Relaxed structures: NbMoWPt2Si6

The W and Mo atoms of NbMoWPt2Si6 were arranged in different patterns on the sites that they share. All patterns used one cell of 22 atoms with 4 of these sites, and the atoms and the lattice relaxed.

NbMoWPt2Si6 (P1), relaxed in r2SCAN:
22
Lattice="-4.4223 1.6602 0.2032 0.0008 6.6432 -0.0015 -2.2436 -1.6586 -10.7288" pbc="T T T"
Si -4.363 1.662 -9.711
Si -4.362 4.983 -9.712
Pt -2.723 0.002 -8.239
Si -5.35 3.323 -8.158
Pt -2.722 3.324 -8.24
Si -5.349 6.644 -8.159
W -4.389 1.663 -6.524
W -4.388 4.984 -6.525
Si -2.371 0.002 -5.836
Si -2.371 3.324 -5.837
Si -5.063 3.324 -4.578
Si -5.063 6.645 -4.578
Mo -3.115 1.663 -4.103
Mo -3.115 4.985 -4.104
Pt -1.069 -0.001 -2.613
Pt -1.069 3.32 -2.614
Si -3.538 3.321 -1.972
Si -3.537 6.643 -1.972
Si -1.655 1.659 -0.86
Si -1.654 4.981 -0.861
Nb -4.115 1.659 0.166
Nb -4.115 4.981 0.165

NbMoWPt2Si6 (P1), relaxed in PBEsol:
22
Lattice="-4.4262 1.6499 0.204 0.0003 6.6008 -0.0007 -2.241 -1.6491 -10.6628" pbc="T T T"
Si -4.362 1.651 -9.641
Si -4.362 4.951 -9.642
Pt -2.74 0.001 -8.21
Pt -2.74 3.301 -8.211
Si -5.377 3.301 -8.092
Si -5.377 6.601 -8.092
W -4.377 1.651 -6.481
W -4.376 4.951 -6.482
Si -2.358 0.001 -5.809
Si -2.358 3.302 -5.81
Si -5.055 3.302 -4.533
Si -5.055 6.602 -4.534
Mo -3.104 1.652 -4.068
Mo -3.104 4.952 -4.069
Pt -1.064 -0.001 -2.612
Pt -1.063 3.3 -2.612
Si -3.535 3.3 -1.957
Si -3.535 6.6 -1.957
Si -1.662 1.65 -0.856
Si -1.661 4.95 -0.856
Nb -4.127 1.65 0.168
Nb -4.127 4.95 0.168

NbMoWPt2Si6 (P1), P1 order with 100% unlike pairs, relaxed in PBEsol:
22
Lattice="-4.4208 1.6503 0.2089 0.0003 6.6021 -0.0008 -2.2267 -1.6493 -10.6707" pbc="T T T"
Si -4.347 1.641 -9.66
Si -4.337 4.963 -9.626
Pt -2.734 0.032 -8.231
Pt -2.709 3.273 -8.213
Si -5.33 3.297 -8.097
Si -5.384 6.608 -8.078
W -4.361 1.649 -6.468
Mo -4.372 4.956 -6.488
Si -2.355 -0.003 -5.823
Si -2.352 3.306 -5.817
Si -5.05 3.309 -4.545
Si -5.05 6.596 -4.544
Mo -3.099 1.649 -4.072
W -3.091 4.955 -4.055
Pt -1.056 -0.003 -2.613
Pt -1.068 3.302 -2.614
Si -3.537 3.293 -1.95
Si -3.527 6.608 -1.953
Si -1.658 1.646 -0.857
Si -1.658 4.955 -0.845
Nb -4.119 1.648 0.176
Nb -4.12 4.953 0.166

NbMoWPt2Si6 (P1), P1 order with 0% unlike pairs, relaxed in r2SCAN:
22
Lattice="-4.4413 1.6418 0.2034 -0.0009 6.5662 -0.011 -2.2505 -1.6229 -10.8066" pbc="T T T"
Si -4.363 1.628 -9.866
Si -4.363 4.995 -9.695
Pt -2.75 0.166 -8.324
Pt -2.735 3.138 -8.284
Si -5.27 3.268 -8.262
Si -5.507 6.605 -8.206
Mo -4.463 4.97 -6.68
W -4.403 1.624 -6.492
Si -2.401 -0.055 -5.882
Si -2.393 3.363 -5.894
Si -5.1 3.382 -4.658
Si -5.083 6.501 -4.599
W -3.157 1.661 -4.177
Mo -3.081 4.941 -4.066
Pt -1.045 0.008 -2.622
Pt -1.086 3.258 -2.629
Si -3.551 3.264 -1.992
Si -3.531 6.592 -2.006
Si -1.654 1.619 -0.865
Si -1.641 4.935 -0.866
Nb -4.106 4.922 0.136
Nb -4.127 1.634 0.188

NbMoWPt2Si6 (P1), P1 order with 0% unlike pairs, relaxed in PBEsol:
22
Lattice="-4.4474 1.6278 0.2008 -0.001 6.5098 -0.0099 -2.2583 -1.6107 -10.7615" pbc="T T T"
Nb -6.402 0.009 -10.569
Si -4.385 1.608 -9.833
Si -4.366 4.959 -9.628
Pt -2.796 0.188 -8.319
Pt -2.751 3.099 -8.27
Si -5.289 3.226 -8.217
Si -5.568 6.559 -8.147
Mo -4.455 4.93 -6.666
W -4.394 1.606 -6.462
Si -2.391 -0.064 -5.874
Si -2.389 3.34 -5.881
Si -5.092 3.356 -4.633
Si -5.076 6.436 -4.569
W -3.147 1.643 -4.152
Mo -3.071 4.899 -4.039
Pt -1.036 0.006 -2.628
Pt -1.088 3.23 -2.624
Si -3.552 3.245 -1.984
Si -3.535 6.525 -1.992
Si -1.663 1.597 -0.867
Si -1.652 4.899 -0.859
Nb -4.123 4.876 0.141
